Relaxed structures: SrAuO2

In SrAuO2, every Sr atom was replaced by Ca or Ba. Each began in the structure of SrAuO2, and the atoms and the lattice relaxed within its symmetry.

SrAuO2 (C2/m), relaxed in LDA (ABINIT):
{"group": "C2/m", "cell": {"a": 6.973, "b": 9.652, "c": 3.544, "beta": 90.11}, "sites": [["Au", "2c", 0, 0, 0.5], ["Au", "2d", 0, 0.5, 0.5], ["O", "4h", 0, 0.2075, 0.5], ["O", "4i", 0.2489, 0.5, 0.7761], ["Sr", "4e", 0.25, 0.25, 0]]}

SrAuO2 (C2/m), relaxed in PBEsol+D3 (SIESTA):
{"group": "C2/m", "cell": {"a": 7.023, "b": 9.832, "c": 3.575, "beta": 90.06}, "sites": [["Au", "2c", 0, 0, 0.5], ["Au", "2d", 0, 0.5, 0.5], ["O", "4h", 0, 0.208, 0.5], ["O", "4i", 0.248, 0.5, 0.2086], ["Sr", "4e", 0.25, 0.25, 0]]}

CaAuO2 (C2/m), relaxed in LDA (ABINIT):
{"group": "C2/m", "cell": {"a": 6.727, "b": 9.36, "c": 3.368, "beta": 90.18}, "sites": [["Au", "2c", 0, 0, 0.5], ["Au", "2d", 0, 0.5, 0.5], ["Ca", "4e", 0.25, 0.25, 0], ["O", "4h", 0, 0.2149, 0.5], ["O", "4i", 0.2496, 0.5, 0.8206]]}

CaAuO2 (C2/m), relaxed in PBEsol+D3 (SIESTA):
{"group": "C2/m", "cell": {"a": 6.791, "b": 9.494, "c": 3.405, "beta": 90.08}, "sites": [["Au", "2c", 0, 0, 0.5], ["Au", "2d", 0, 0.5, 0.5], ["Ca", "4e", 0.25, 0.25, 0], ["O", "4h", 0, 0.2167, 0.5], ["O", "4i", 0.2486, 0.5, 0.1678]]}

BaAuO2 (C2/m), relaxed in LDA (ABINIT):
{"group": "C2/m", "cell": {"a": 7.228, "b": 9.969, "c": 3.801, "beta": 90.15}, "sites": [["Au", "2c", 0, 0, 0.5], ["Au", "2d", 0, 0.5, 0.5], ["Ba", "4e", 0.25, 0.25, 0], ["O", "4h", 0, 0.1997, 0.5], ["O", "4i", 0.2477, 0.5, 0.2744]]}

BaAuO2 (C2/m), relaxed in PBEsol+D3 (SIESTA):
{"group": "C2/m", "cell": {"a": 7.263, "b": 10.149, "c": 3.803, "beta": 90.29}, "sites": [["Au", "2c", 0, 0, 0.5], ["Au", "2d", 0, 0.5, 0.5], ["Ba", "4e", 0.25, 0.25, 0], ["O", "4h", 0, 0.2002, 0.5], ["O", "4i", 0.2468, 0.5, 0.2531]]}

CaAuO2 (C2/m), held on the lattice of SrAuO2, relaxed in LDA (ABINIT):
{"group": "C2/m", "cell": {"a": 6.973, "b": 9.652, "c": 3.544, "beta": 90.12}, "sites": [["Au", "2c", 0, 0, 0.5], ["Au", "2d", 0, 0.5, 0.5], ["Ca", "4e", 0.25, 0.25, 0], ["O", "4h", 0, 0.2099, 0.5], ["O", "4i", 0.2491, 0.5, 0.7875]]}

CaAuO2 (C2/m), held on the lattice of SrAuO2, relaxed in PBEsol+D3 (SIESTA):
{"group": "C2/m", "cell": {"a": 7.023, "b": 9.832, "c": 3.575, "beta": 90.06}, "sites": [["Au", "2c", 0, 0, 0.5], ["Au", "2d", 0, 0.5, 0.5], ["Ca", "4e", 0.25, 0.25, 0], ["O", "4h", 0, 0.2108, 0.5], ["O", "4i", 0.2483, 0.5, 0.1982]]}
